Relaxed structures: HfTi3Al2

The amount of Zr in HfTi3Al2 was varied, by putting it in place of one Ti atom (14-fold site) in cells of 36, 18 and 12 atoms. In each cell the atoms and the lattice relaxed.

HfTi3Al2 (P-3m1), relaxed in r2SCAN (our DFT code):
{"group": "P-3m1", "cell": {"a": 4.599, "c": 5.658}, "sites": [["Al", "2d", "1/3", "2/3", 0.7487], ["Hf", "1a", 0, 0, 0], ["Ti", "1b", 0, 0, 0.5], ["Ti", "2d", "1/3", "2/3", 0.2581]]}

HfTi3Al2 (P-3m1), relaxed in LDA (VASP):
{"group": "P-3m1", "cell": {"a": 4.536, "c": 5.521}, "sites": [["Al", "2d", "1/3", "2/3", 0.7469], ["Hf", "1a", 0, 0, 0], ["Ti", "1b", 0, 0, 0.5], ["Ti", "2d", "1/3", "2/3", 0.2558]]}

HfTi3Al2 (P-3m1), relaxed in SOGGA (VASP):
{"group": "P-3m1", "cell": {"a": 4.565, "c": 5.586}, "sites": [["Al", "2d", "1/3", "2/3", 0.7479], ["Hf", "1a", 0, 0, 0], ["Ti", "1b", 0, 0, 0.5], ["Ti", "2d", "1/3", "2/3", 0.257]]}

HfTi3Al2 (P-3m1), relaxed in r2SCAN+SOC (our DFT code):
{"group": "P-3m1", "cell": {"a": 4.599, "c": 5.654}, "sites": [["Al", "2d", "1/3", "2/3", 0.7488], ["Hf", "1a", 0, 0, 0], ["Ti", "1b", 0, 0, 0.5], ["Ti", "2d", "1/3", "2/3", 0.2579]]}

HfTi3Al2 (P-3m1), relaxed in HSE06 (our DFT code):
{"group": "P-3m1", "cell": {"a": 4.585, "c": 5.681}, "sites": [["Al", "2d", "1/3", "2/3", 0.7475], ["Hf", "1a", 0, 0, 0], ["Ti", "1b", 0, 0, 0.5], ["Ti", "2d", "1/3", "2/3", 0.2581]]}

Zr substituting for Ti (14-fold site) in HfTi3Al2 (P-3m1), 5.56% Zr, relaxed in r2SCAN (our DFT code):
{"group": "P-31m", "cell": {"a": 7.989, "c": 11.367}, "sites": [["Al", "6k", 0, 0.3334, 0.6238], ["Al", "6k", 0, 0.3354, 0.1257], ["Hf", "2e", 0, 0, 0.2532], ["Hf", "4h", "1/3", "2/3", 0.2509], ["Ti", "1b", 0, 0, 0.5], ["Ti", "2c", "1/3", "2/3", 0], ["Ti", "2d", "1/3", "2/3", 0.5], ["Ti", "6k", 0, 0.3338, 0.3797], ["Ti", "6k", 0, 0.3343, 0.8772], ["Zr", "1a", 0, 0, 0]]}

Zr substituting for Ti (14-fold site) in HfTi3Al2 (P-3m1), 5.56% Zr, relaxed in PBEsol (our DFT code):
{"group": "P-31m", "cell": {"a": 7.941, "c": 11.241}, "sites": [["Al", "6k", 0, 0.3333, 0.6234], ["Al", "6k", 0, 0.3356, 0.1253], ["Hf", "2e", 0, 0, 0.2535], ["Hf", "4h", "1/3", "2/3", 0.2508], ["Ti", "1b", 0, 0, 0.5], ["Ti", "2c", "1/3", "2/3", 0], ["Ti", "2d", "1/3", "2/3", 0.5], ["Ti", "6k", 0, 0.3339, 0.3793], ["Ti", "6k", 0, 0.334, 0.8769], ["Zr", "1a", 0, 0, 0]]}

Zr substituting for Ti (14-fold site) in HfTi3Al2 (P-3m1), 5.56% Zr, relaxed in SOGGA (VASP):
{"group": "P-31m", "cell": {"a": 7.929, "c": 11.22}, "sites": [["Al", "6k", 0, 0.3333, 0.6233], ["Al", "6k", 0, 0.3356, 0.1252], ["Hf", "2e", 0, 0, 0.2534], ["Hf", "4h", "1/3", "2/3", 0.2509], ["Ti", "1b", 0, 0, 0.5], ["Ti", "2c", "1/3", "2/3", 0], ["Ti", "2d", "1/3", "2/3", 0.5], ["Ti", "6k", 0, 0.3338, 0.3791], ["Ti", "6k", 0, 0.3339, 0.8768], ["Zr", "1a", 0, 0, 0]]}

Zr substituting for Ti (14-fold site) in HfTi3Al2 (P-3m1), 5.56% Zr, relaxed in r2SCAN+SOC (our DFT code):
{"group": "P-31m", "cell": {"a": 7.989, "c": 11.357}, "sites": [["Al", "6k", 0, 0.3333, 0.6237], ["Al", "6k", 0, 0.3354, 0.1256], ["Hf", "2e", 0, 0, 0.2533], ["Hf", "4h", "1/3", "2/3", 0.2509], ["Ti", "1b", 0, 0, 0.5], ["Ti", "2c", "1/3", "2/3", 0], ["Ti", "2d", "1/3", "2/3", 0.5], ["Ti", "6k", 0, 0.3338, 0.3795], ["Ti", "6k", 0, 0.3342, 0.877], ["Zr", "1a", 0, 0, 0]]}

Zr substituting for Ti (14-fold site) in HfTi3Al2 (P-3m1), 5.56% Zr, relaxed in HSE06 (our DFT code):
{"group": "P-31m", "cell": {"a": 7.964, "c": 11.411}, "sites": [["Al", "6k", 0, 0.3333, 0.1231], ["Al", "6k", 0, 0.335, 0.6251], ["Hf", "2e", 0, 0, 0.2469], ["Hf", "4h", "1/3", "2/3", 0.2491], ["Ti", "1a", 0, 0, 0], ["Ti", "2c", "1/3", "2/3", 0], ["Ti", "2d", "1/3", "2/3", 0.5], ["Ti", "6k", 0, 0.3337, 0.8797], ["Ti", "6k", 0, 0.3346, 0.3771], ["Zr", "1b", 0, 0, 0.5]]}

Zr substituting for Ti (14-fold site) in HfTi3Al2 (P-3m1), 11.1% Zr, relaxed in r2SCAN (our DFT code):
{"group": "R-3", "cell": {"a": 8.012, "c": 17.127}, "sites": [["Al", "18f", 0.0001, 0.6646, 0.5832], ["Hf", "3a", 0, 0, 0], ["Hf", "6c", 0, 0, 0.3317], ["Ti", "6c", 0, 0, 0.1668], ["Ti", "18f", 0.0003, 0.3341, 0.5816], ["Zr", "3b", 0, 0, 0.5]]}

Zr substituting for Ti (14-fold site) in HfTi3Al2 (P-3m1), 11.1% Zr, relaxed in PBEsol (our DFT code):
{"group": "R-3", "cell": {"a": 7.965, "c": 16.931}, "sites": [["Al", "18f", 0, 0.3357, 0.417], ["Hf", "3a", 0, 0, 0], ["Hf", "6c", 0, 0, 0.3314], ["Ti", "6c", 0, 0, 0.1668], ["Ti", "18f", 0, 0.3329, 0.9152], ["Zr", "3b", 0, 0, 0.5]]}

Zr substituting for Ti (14-fold site) in HfTi3Al2 (P-3m1), 11.1% Zr, relaxed in SOGGA (VASP):
{"group": "R-3", "cell": {"a": 7.952, "c": 16.899}, "sites": [["Al", "18f", 0, 0.6644, 0.5829], ["Hf", "3a", 0, 0, 0], ["Hf", "6c", 0, 0, 0.3315], ["Ti", "6c", 0, 0, 0.1668], ["Ti", "18f", 0.0001, 0.3329, 0.9153], ["Zr", "3b", 0, 0, 0.5]]}

Zr substituting for Ti (14-fold site) in HfTi3Al2 (P-3m1), 11.1% Zr, relaxed in r2SCAN+SOC (our DFT code):
{"group": "R-3", "cell": {"a": 8.012, "c": 17.115}, "sites": [["Al", "18f", 0.0001, 0.6646, 0.5832], ["Hf", "3a", 0, 0, 0], ["Hf", "6c", 0, 0, 0.3317], ["Ti", "6c", 0, 0, 0.1667], ["Ti", "18f", 0.0003, 0.3341, 0.5817], ["Zr", "3b", 0, 0, 0.5]]}

Zr substituting for Ti (14-fold site) in HfTi3Al2 (P-3m1), 11.1% Zr, relaxed in HSE06 (our DFT code):
{"group": "R-3", "cell": {"a": 7.986, "c": 17.203}, "sites": [["Al", "18f", 0.0001, 0.665, 0.5829], ["Hf", "3a", 0, 0, 0], ["Hf", "6c", 0, 0, 0.3318], ["Ti", "6c", 0, 0, 0.1666], ["Ti", "18f", 0.0003, 0.3345, 0.5815], ["Zr", "3b", 0, 0, 0.5]]}

Zr substituting for Ti (14-fold site) in HfTi3Al2 (P-3m1), 16.7% Zr, relaxed in r2SCAN (our DFT code):
12
Lattice="4.6321 0 0 -2.3161 4.0115 0 0 0 11.4926" pbc="T T T"
Al 2.316 1.337 1.395
Ti 0 2.674 1.4
Zr 0 0 2.873
Ti 2.316 1.337 4.346
Al 0 2.674 4.351
Hf 0 0 5.805
Al 2.316 1.337 7.218
Ti 0 2.674 7.247
Ti 0 0 8.619
Ti 2.316 1.337 9.991
Al 0 2.674 10.02
Hf 0 0 11.434

Zr substituting for Ti (14-fold site) in HfTi3Al2 (P-3m1), 16.7% Zr, relaxed in PBEsol (our DFT code):
12
Lattice="4.604 0 0 -2.302 3.9872 0 0 0 11.3655" pbc="T T T"
Al 2.302 1.329 1.385
Ti 0 2.658 1.385
Zr 0 0 2.841
Ti 2.302 1.329 4.297
Al 0 2.658 4.298
Hf 0 0 5.741
Al 2.302 1.329 7.141
Ti 0 2.658 7.161
Ti 0 0 8.524
Ti 2.302 1.329 9.888
Al 0 2.658 9.907
Hf 0 0 11.307

Zr substituting for Ti (14-fold site) in HfTi3Al2 (P-3m1), 16.7% Zr, relaxed in LDA (VASP):
12
Lattice="4.5669 0 0 -2.2835 3.9551 0 0 0 11.222" pbc="T T T"
Al 2.283 1.318 1.369
Ti 0 2.637 1.362
Zr 0 0 2.805
Ti 2.283 1.318 4.249
Al 0 2.637 4.242
Hf 0 0 5.673
Al 2.283 1.318 7.057
Ti 0 2.637 7.065
Ti 0 0 8.416
Ti 2.283 1.318 9.768
Al 0 2.637 9.776
Hf 0 0 11.16

Zr substituting for Ti (14-fold site) in HfTi3Al2 (P-3m1), 16.7% Zr, relaxed in SOGGA (VASP):
12
Lattice="4.5967 0 0 -2.2984 3.9809 0 0 0 11.3437" pbc="T T T"
Al 2.298 1.327 1.384
Ti 0 2.654 1.382
Zr 0 0 2.836
Ti 2.298 1.327 4.289
Al 0 2.654 4.288
Hf 0 0 5.729
Al 2.298 1.327 7.128
Ti 0 2.654 7.145
Ti 0 0 8.508
Ti 2.298 1.327 9.871
Al 0 2.654 9.887
Hf 0 0 11.286

Zr substituting for Ti (14-fold site) in HfTi3Al2 (P-3m1), 16.7% Zr, relaxed in r2SCAN+SOC (our DFT code):
12
Lattice="4.6317 0 0 -2.3158 4.0111 0 0 0 11.486" pbc="T T T"
Al 2.316 1.337 1.394
Ti 0 2.674 1.398
Zr 0 0 2.871
Ti 2.316 1.337 4.345
Al 0 2.674 4.349
Hf 0 0 5.802
Al 2.316 1.337 7.214
Ti 0 2.674 7.242
Ti 0 0 8.614
Ti 2.316 1.337 9.987
Al 0 2.674 10.015
Hf 0 0 11.427

Zr substituting for Ti (14-fold site) in HfTi3Al2 (P-3m1), 16.7% Zr, relaxed in HSE06 (our DFT code):
12
Lattice="4.6158 0 0 -2.3079 3.9974 0 0 0 11.5542" pbc="T T T"
Al 2.308 1.332 1.406
Ti 0 2.665 1.405
Zr 0 0 2.889
Ti 2.308 1.332 4.372
Al 0 2.665 4.371
Hf 0 0 5.838
Al 2.308 1.332 7.261
Ti 0 2.665 7.295
Ti 0 0 8.666
Ti 2.308 1.332 10.036
Al 0 2.665 10.071
Hf 0 0 11.493
